Relaxed structures: Sr5Ga2Al3Sn

One point defect at a time was put into Sr5Ga2Al3Sn: Al vacancy; Ga-on-Al antisite; Al-on-Ga antisite. The perfect cell has 33 atoms. Its lattice was held, and the atoms relaxed.

A neutral Al vacancy in Sr5Ga2Al3Sn (P-6m2), 33-atom cell, relaxed in r2SCAN:
{"group": "Amm2", "cell": {"a": 10.737, "b": 17.277, "c": 9.975}, "sites": [["Al", "4e", 0.5, 0.0803, 0.4286], ["Al", "4e", 0.5, 0.0912, 0.9042], ["Al", "4e", 0.5, 0.167, 0.6672], ["Al", "4e", 0.5, 0.2487, 0.9129], ["Ga", "4c", 0.3308, 0, 0.0089], ["Ga", "8f", 0.3055, 0.1663, 0.4954], ["Sn", "2a", 0, 0, 0.677], ["Sn", "4d", 0, 0.1669, 0.1671], ["Sr", "2a", 0, 0, 0.007], ["Sr", "4c", 0.1951, 0, 0.3381], ["Sr", "4c", 0.324, 0, 0.6678], ["Sr", "4d", 0, 0.1665, 0.4999], ["Sr", "8f", 0.1954, 0.1692, 0.8307], ["Sr", "8f", 0.3268, 0.1653, 0.1628]]}

A neutral Al vacancy in Sr5Ga2Al3Sn (P-6m2), 33-atom cell, relaxed in PBEsol:
{"group": "Amm2", "cell": {"a": 10.6, "b": 17.12, "c": 9.884}, "sites": [["Al", "4e", 0.5, 0.0801, 0.5756], ["Al", "4e", 0.5, 0.0884, 0.0942], ["Al", "4e", 0.5, 0.1664, 0.3321], ["Al", "4e", 0.5, 0.2482, 0.0875], ["Ga", "4c", 0.3204, 0, 0.9936], ["Ga", "8f", 0.3027, 0.1666, 0.5036], ["Sn", "2a", 0, 0, 0.3254], ["Sn", "4d", 0, 0.1667, 0.8309], ["Sr", "2a", 0, 0, 0.9938], ["Sr", "4c", 0.1921, 0, 0.6622], ["Sr", "4c", 0.3238, 0, 0.3343], ["Sr", "4d", 0, 0.1676, 0.4988], ["Sr", "8f", 0.1957, 0.168, 0.1685], ["Sr", "8f", 0.3261, 0.1656, 0.8364]]}

A neutral Ga-on-Al antisite in Sr5Ga2Al3Sn (P-6m2), 33-atom cell, relaxed in r2SCAN:
{"group": "Amm2", "cell": {"a": 10.737, "b": 17.277, "c": 9.975}, "sites": [["Al", "4e", 0.5, 0.0808, 0.416], ["Al", "4e", 0.5, 0.0861, 0.9128], ["Al", "4e", 0.5, 0.1669, 0.6705], ["Al", "4e", 0.5, 0.2476, 0.9142], ["Ga", "2b", 0.5, 0, 0.1771], ["Ga", "4c", 0.3098, 0, 0], ["Ga", "8f", 0.3077, 0.1667, 0.4992], ["Sn", "2a", 0, 0, 0.668], ["Sn", "4d", 0, 0.1668, 0.1667], ["Sr", "2a", 0, 0, 0.0008], ["Sr", "4c", 0.1956, 0, 0.3328], ["Sr", "4c", 0.3254, 0, 0.6667], ["Sr", "4d", 0, 0.1664, 0.5], ["Sr", "8f", 0.1948, 0.1671, 0.8332], ["Sr", "8f", 0.3264, 0.1659, 0.1662]]}

A neutral Ga-on-Al antisite in Sr5Ga2Al3Sn (P-6m2), 33-atom cell, relaxed in PBEsol:
{"group": "Amm2", "cell": {"a": 10.6, "b": 17.12, "c": 9.884}, "sites": [["Al", "4e", 0.5, 0.0808, 0.5847], ["Al", "4e", 0.5, 0.0858, 0.0866], ["Al", "4e", 0.5, 0.1669, 0.3293], ["Al", "4e", 0.5, 0.2476, 0.0858], ["Ga", "2b", 0.5, 0, 0.8242], ["Ga", "4c", 0.3059, 0, 0.9998], ["Ga", "8f", 0.3044, 0.1667, 0.5007], ["Sn", "2a", 0, 0, 0.332], ["Sn", "4d", 0, 0.1668, 0.8333], ["Sr", "2a", 0, 0, 0.9991], ["Sr", "4c", 0.1953, 0, 0.6671], ["Sr", "4c", 0.3253, 0, 0.3333], ["Sr", "4d", 0, 0.1664, 0.5], ["Sr", "8f", 0.1945, 0.1671, 0.1668], ["Sr", "8f", 0.326, 0.1659, 0.8337]]}

A neutral Al-on-Ga antisite in Sr5Ga2Al3Sn (P-6m2), 33-atom cell, relaxed in r2SCAN:
{"group": "P31m", "cell": {"a": 9.975, "c": 10.737}, "sites": [["Al", "1a", 0, 0, 0.3071], ["Al", "3c", 0, 0.1727, 0.5004], ["Al", "6d", 0.1624, 0.496, 0.5007], ["Ga", "1a", 0, 0, 0.691], ["Ga", "2b", "1/3", "2/3", 0.3082], ["Ga", "2b", "1/3", "2/3", 0.6931], ["Sn", "3c", 0, 0.667, 0.0003], ["Sr", "1a", 0, 0, 0.995], ["Sr", "2b", "1/3", "2/3", 0.0001], ["Sr", "3c", 0, 0.334, 0.1936], ["Sr", "3c", 0, 0.3342, 0.8045], ["Sr", "3c", 0, 0.6648, 0.3261], ["Sr", "3c", 0, 0.6672, 0.6751]]}

A neutral Al-on-Ga antisite in Sr5Ga2Al3Sn (P-6m2), 33-atom cell, relaxed in PBEsol:
{"group": "P31m", "cell": {"a": 9.884, "c": 10.6}, "sites": [["Al", "1a", 0, 0, 0.697], ["Al", "3c", 0, 0.8275, 0.4997], ["Al", "6d", 0.1623, 0.6664, 0.4993], ["Ga", "1a", 0, 0, 0.3058], ["Ga", "2b", "1/3", "2/3", 0.3035], ["Ga", "2b", "1/3", "2/3", 0.6952], ["Sn", "3c", 0, 0.3329, 0.9994], ["Sr", "1a", 0, 0, 0.0053], ["Sr", "2b", "1/3", "2/3", 0.9999], ["Sr", "3c", 0, 0.3328, 0.3245], ["Sr", "3c", 0, 0.3351, 0.6742], ["Sr", "3c", 0, 0.6657, 0.1954], ["Sr", "3c", 0, 0.6659, 0.8064]]}
